Relaxed structures: SnS2

Biaxial strain was applied to SnS2 in the (0001) plane. Positive strain is tensile. The atoms and the rest of the lattice relaxed, so that the only stress is the imposed one.

SnS2 (P-3m1), -3.6% biaxial strain in the (0001) plane, relaxed in PBE+D3(BJ) (VASP):
{"group": "P-3m1", "cell": {"a": 3.535, "c": 5.967}, "sites": [["S", "2d", "1/3", "2/3", 0.2554], ["Sn", "1a", 0, 0, 0]]}

SnS2 (P-3m1), -3.6% biaxial strain in the (0001) plane, other dimensions held, relaxed in PBE+D3(BJ) (VASP):
{"group": "P-3m1", "cell": {"a": 3.535, "c": 5.8}, "sites": [["S", "2d", "1/3", "2/3", 0.2619], ["Sn", "1a", 0, 0, 0]]}
